Relaxed structures: BaSbCl

Films of BaSbCl with (010) faces were cut to different thicknesses. Each has the bulk's composition, and bare surfaces. Indices refer to the conventional cell of the ordered crystal (Cc). The in-plane lattice was held at the bulk's, and all atoms relaxed.

BaSbCl (Cc), relaxed in PBE (VASP):
{"group": "Cc", "cell": {"a": 9.716, "b": 5.333, "c": 9.849, "beta": 115.96}, "sites": [["Ba", "4a", 0.0149, 0.428, 0.2624], ["Cl", "4a", 0.3563, 0.3101, 0.9664], ["Sb", "4a", 0.1287, 0.074, 0.0213]]}

BaSbCl (Cc), relaxed in vdW-DF-C09 (SIESTA) (doubtful: it relaxed to a cell whose proportions differ from the given one's by over 8%):
{"group": "Cc", "cell": {"a": 9.974, "b": 5.017, "c": 9.621, "beta": 117.38}, "sites": [["Ba", "4a", 0.0027, 0.3999, 0.2528], ["Cl", "4a", 0.3581, 0.3679, 0.9703], ["Sb", "4a", 0.1392, 0.0995, 0.0269]]}

The (010) surface of BaSbCl (Cc), 5.3 Å film, relaxed in PBE (VASP) (doubtful: the cells may differ in a second way, such as a distortion that only some of them made, so their differences needn't come from the stated change):
12
Lattice="9.8466 0.2038 0 -4.4328 8.643 0 0 0 17.0978" pbc="T T F"
Cl 3.923 8.332 5.016
Ba 5.971 1.03 6.069
Cl 1.215 6.763 6.9
Sb 1.73 0.92 7.571
Ba 4.304 7.318 7.809
Sb -0.901 2.178 8.319
Sb 4.022 2.28 8.779
Ba -0.62 7.216 9.288
Sb 6.654 1.022 9.526
Cl 6.138 6.865 10.198
Ba 1.047 0.928 11.028
Cl -1.001 8.23 12.081

The (010) surface of BaSbCl (Cc), 5.3 Å film, relaxed in vdW-DF-C09 (SIESTA) (doubtful: the cells may differ in a second way, such as a distortion that only some of them made, so their differences needn't come from the stated change):
12
Lattice="9.5633 0.0239 0 -4.4685 8.8992 0 0 0 17.0978" pbc="T T F"
Cl 3.695 8.474 5.096
Ba 5.83 0.994 6.156
Cl 0.987 6.946 6.875
Sb 1.699 0.801 7.497
Ba 3.978 7.389 7.828
Sb -0.905 2.164 8.272
Sb 3.877 2.176 8.826
Ba -0.804 7.378 9.27
Sb 6.481 0.813 9.601
Cl 5.769 6.958 10.223
Ba 1.048 0.982 10.942
Cl -1.086 8.462 12.002
